Crystal record: Sc2Cr3Si5 (Ibam)

The starting structure is that of Lu2Ni3Si5 (Ibam), with Ni replaced by Cr, and Lu replaced by Sc.

VASP relaxed the atoms and the lattice in PBE, with PBE PAW potentials (Si, Sc_sv, Cr_pv), a 520 eV cutoff, Gaussian smearing of 0.1 eV and 6×6×6 k-points along the computed cell's own vectors. The spins are collinear and spin–orbit coupling is left out, so no moment has an orbital part. An atom's moment is the part within a sphere round it, so the atoms' moments needn't add up to the cell's. In a test, a search of spin orders like the one below ended with antiparallel spins for three in four known antiferromagnets, and with parallel ones for seven in eight ferromagnets.

Computing times, on virtual CPUs of a shared Intel Xeon server
Method | k-points | Work | Runs | Total CPU time
PBE (VASP) | 6×6×6 | 1 cell of 20 atoms, relaxed | 5 | 10 h
A total includes any relaxation, mostly from another method's geometry, and further runs for band edges, spin states, other properties or references, whose cells and meshes can differ.

The PBE formation energy is against the pure elements, each relaxed by the same method, and has no fitted corrections. In a test on known compounds, such values lay typically 0.05 eV per atom from measured enthalpies, and over 0.18 in one case of ten. It doesn't show whether the crystal is stable against other compounds.

The crystal is orthorhombic, Ibam (No. 72), with a = 9.210 Å, b = 12.230 Å, c = 5.242 Å. These and the sites are of the conventional cell, and the computed one has 20 atoms.

Element | Site | Position | Spin moment in PBE (μB)
Si | 4b | 0, 1/2, 1/4 | 0.00
Si | 8g | 0, 0.2012, 1/4 | 0.00
Si | 8j | 0.1927, 0.0860, 0 | 0.00
Sc | 8j | 0.2407, 0.3551, 0 | 0.00
Cr | 4a | 0, 0, 1/4 | 0.00
Cr | 8j | 0.4280, 0.1514, 0 | 0.00

Property | Method and value
Net spin moment of the 20-atom cell | PBE gives 0.00 μB
Formation energy | PBE gives −0.422 eV/atom
Volume | PBE gives 14.76 Å³ per atom

In PBE the state given has no atom with a moment of 0.1 μB or more, and no gap or one of under 0.1 eV. Its spins started with sizes of 3 μB on Cr. The crystal was first relaxed from a start with parallel spins, and two other patterns of signs were then tried at that geometry. The first state is the one given. The nearest other had antiparallel spins that cancel, and lay within 1 meV per atom of Cr of it, above or below. So small a difference leaves the true order open. The relaxation kept the symmetry of the atoms and their starting spins. Any distortions of under 0.02 Å were then averaged out.